Relaxed structures: SnSe2

A uniaxial stress strained SnSe2 along [1-100]. Positive strain is tensile. The atoms and the rest of the lattice relaxed, so that the only stress is the imposed one.

SnSe2 (P-3m1), -2% uniaxial strain along [1-100], relaxed in PBE+D3(BJ) (VASP):
{"group": "C2/m", "cell": {"a": 6.52, "b": 3.859, "c": 6.058, "beta": 90.35}, "sites": [["Se", "4i", 0.1669, 0.5, 0.2648], ["Sn", "2a", 0, 0, 0]]}

SnSe2 (P-3m1), -1% uniaxial strain along [1-100], relaxed in PBE+D3(BJ) (VASP):
{"group": "C2/m", "cell": {"a": 6.587, "b": 3.849, "c": 6.034, "beta": 90.15}, "sites": [["Se", "4i", 0.1667, 0.5, 0.2651], ["Sn", "2a", 0, 0, 0]]}

SnSe2 (P-3m1), +1% uniaxial strain along [1-100], relaxed in PBE+D3(BJ) (VASP):
{"group": "C2/m", "cell": {"a": 6.72, "b": 3.834, "c": 5.979, "beta": 90.12}, "sites": [["Se", "4i", 0.1666, 0.5, 0.7342], ["Sn", "2a", 0, 0, 0]]}

SnSe2 (P-3m1), +2% uniaxial strain along [1-100], relaxed in PBE+D3(BJ) (VASP):
{"group": "C2/m", "cell": {"a": 6.786, "b": 3.828, "c": 5.946, "beta": 90.22}, "sites": [["Se", "4i", 0.1666, 0.5, 0.7336], ["Sn", "2a", 0, 0, 0]]}

SnSe2 (P-3m1), +2% uniaxial strain along [1-100], other dimensions held, relaxed in PBE+D3(BJ) (VASP):
{"group": "C2/m", "cell": {"a": 6.786, "b": 3.841, "c": 6.008, "beta": 90.0}, "sites": [["Se", "4i", 0.1671, 0.5, 0.7364], ["Sn", "2a", 0, 0, 0]]}
